Relaxed structures: TaMo3Se6Te2

In TaMo3Se6Te2, one Se atom in 18 (site 1 of 6) was replaced by Cl or Bi. All runs used one cell of 36 atoms, in which the atoms and the lattice relaxed.

Cl substituting for Se (site 1 of 6) in TaMo3Se6Te2 (P3m1), 1 in 18, spin-polarized, relaxed in r2SCAN+rVV10:
{"group": "P31m", "cell": {"a": 5.896, "c": 26.483}, "sites": [["Cl", "1a", 0, 0, 0.5662], ["Mo", "1a", 0, 0, 0.3852], ["Mo", "1a", 0, 0, 0.8678], ["Mo", "2b", "1/3", "2/3", 0.3853], ["Mo", "2b", "1/3", "2/3", 0.8678], ["Mo", "3c", 0, 0.6614, 0.6245], ["Se", "1a", 0, 0, 0.1914], ["Se", "1a", 0, 0, 0.6849], ["Se", "2b", "1/3", "2/3", 0.1914], ["Se", "2b", "1/3", "2/3", 0.5633], ["Se", "2b", "1/3", "2/3", 0.6859], ["Se", "3c", 0, 0.6667, 0.9293], ["Se", "3c", 0, 0.6667, 0.8065], ["Se", "3c", 0, 0.6669, 0.4459], ["Ta", "3c", 0, 0.6667, 0.1292], ["Te", "1a", 0, 0, 0.0555], ["Te", "2b", "1/3", "2/3", 0.0555], ["Te", "3c", 0, 0.6666, 0.3149]]}

Cl substituting for Se (site 1 of 6) in TaMo3Se6Te2 (P3m1), 1 in 18, spin-polarized, relaxed in rVV10:
{"group": "P31m", "cell": {"a": 5.988, "c": 26.523}, "sites": [["Cl", "1a", 0, 0, 0.5657], ["Mo", "1a", 0, 0, 0.3853], ["Mo", "1a", 0, 0, 0.8676], ["Mo", "2b", "1/3", "2/3", 0.3854], ["Mo", "2b", "1/3", "2/3", 0.8676], ["Mo", "3c", 0, 0.6616, 0.6244], ["Se", "1a", 0, 0, 0.1924], ["Se", "1a", 0, 0, 0.6859], ["Se", "2b", "1/3", "2/3", 0.1923], ["Se", "2b", "1/3", "2/3", 0.5623], ["Se", "2b", "1/3", "2/3", 0.6868], ["Se", "3c", 0, 0.6667, 0.9301], ["Se", "3c", 0, 0.6667, 0.8054], ["Se", "3c", 0, 0.6669, 0.4469], ["Ta", "3c", 0, 0.6667, 0.1292], ["Te", "1a", 0, 0, 0.0549], ["Te", "2b", "1/3", "2/3", 0.0549], ["Te", "3c", 0, 0.6666, 0.3138]]}

Bi substituting for Se (site 1 of 6) in TaMo3Se6Te2 (P3m1), 1 in 18, spin-polarized, relaxed in r2SCAN+rVV10:
{"group": "P31m", "cell": {"a": 5.914, "c": 26.579}, "sites": [["Bi", "1a", 0, 0, 0.5548], ["Mo", "1a", 0, 0, 0.3836], ["Mo", "1a", 0, 0, 0.8677], ["Mo", "2b", "1/3", "2/3", 0.3837], ["Mo", "2b", "1/3", "2/3", 0.8676], ["Mo", "3c", 0, 0.6554, 0.6296], ["Se", "1a", 0, 0, 0.1901], ["Se", "1a", 0, 0, 0.686], ["Se", "2b", "1/3", "2/3", 0.1901], ["Se", "2b", "1/3", "2/3", 0.5678], ["Se", "2b", "1/3", "2/3", 0.6912], ["Se", "3c", 0, 0.6665, 0.9287], ["Se", "3c", 0, 0.6669, 0.4438], ["Se", "3c", 0, 0.6671, 0.8067], ["Ta", "3c", 0, 0.6666, 0.1284], ["Te", "1a", 0, 0, 0.055], ["Te", "2b", "1/3", "2/3", 0.055], ["Te", "3c", 0, 0.6666, 0.3136]]}

Bi substituting for Se (site 1 of 6) in TaMo3Se6Te2 (P3m1), 1 in 18, spin-polarized, relaxed in rVV10:
{"group": "P31m", "cell": {"a": 6.005, "c": 26.72}, "sites": [["Bi", "1a", 0, 0, 0.5538], ["Mo", "1a", 0, 0, 0.3829], ["Mo", "1a", 0, 0, 0.8682], ["Mo", "2b", "1/3", "2/3", 0.383], ["Mo", "2b", "1/3", "2/3", 0.868], ["Mo", "3c", 0, 0.6554, 0.63], ["Se", "1a", 0, 0, 0.1906], ["Se", "1a", 0, 0, 0.6872], ["Se", "2b", "1/3", "2/3", 0.1906], ["Se", "2b", "1/3", "2/3", 0.5674], ["Se", "2b", "1/3", "2/3", 0.6924], ["Se", "3c", 0, 0.6665, 0.9299], ["Se", "3c", 0, 0.6669, 0.4439], ["Se", "3c", 0, 0.6672, 0.8064], ["Ta", "3c", 0, 0.6667, 0.1281], ["Te", "1a", 0, 0, 0.0542], ["Te", "2b", "1/3", "2/3", 0.0542], ["Te", "3c", 0, 0.6665, 0.3122]]}
